Crystal record: Zr2FeSe2S2 (Cm)

The starting structure is that of Zr2FeS4 (Cm), with half of the S replaced by Se in one ordered arrangement.

How was it computed?
The geometry is from PBE (VASP, 450 eV cutoff) under symmetry constraints. Values from the machine-learned potential SevenNet-l3i5+D3(BJ) follow a separate relaxation.

Computing times, on virtual CPUs of a shared server
Method | k-points | One run
PBE (VASP) | 7×5×7 | 3.5 min on 4 CPUs
SevenNet-l3i5+D3(BJ) | n/a | under 1 s on 1 CPU
One run is the wall time to compute the 7-atom cell from scratch, at fixed geometry with those k-points, plus any analysis of its bands, orbitals and charges, which differs between methods.

The formation energy's elemental references include the S8 molecule. The spins were started parallel, and another order may lie lower.

Where are the atoms?
data_Zr2FeSe2S2
_symmetry_space_group_name_H-M 'Cm'
_symmetry_Int_Tables_number 8
_cell_length_a 13.95
_cell_length_b 3.725
_cell_length_c 6.471
_cell_angle_alpha 90
_cell_angle_beta 116.74
_cell_angle_gamma 90
loop_
_atom_site_label
_atom_site_fract_x
_atom_site_fract_y
_atom_site_fract_z
S1 0.3842 0 0.0502
S2 0.1272 0 0.4668
Fe1 0.6759 0 0.3513
Se1 0.8741 0 0.5459
Se2 0.6342 0 0.9505
Zr1 0.4997 0 0.48
Zr2 0.0088 0 0.0269

What does the calculation predict?
Property | Method and value
Band gap (eV) | PBE gives 0.02
Formation energy (eV/atom) | PBE gives −1.209, SevenNet-l3i5+D3(BJ) gives −1.218
Spin moment per atom (μB) | PBE gives 0.29
Volume per atom (Å³) | PBE gives 21.45, SevenNet-l3i5+D3(BJ) gives 19.80
Bulk modulus (GPa) | SevenNet-l3i5+D3(BJ) gives 66

The PBE gap is so narrow that the bands may be crossed or inverted.

What is known of its stability?
At 0 K, SevenNet-l3i5+D3(BJ) finds no imaginary vibration in a supercell of 56 atoms.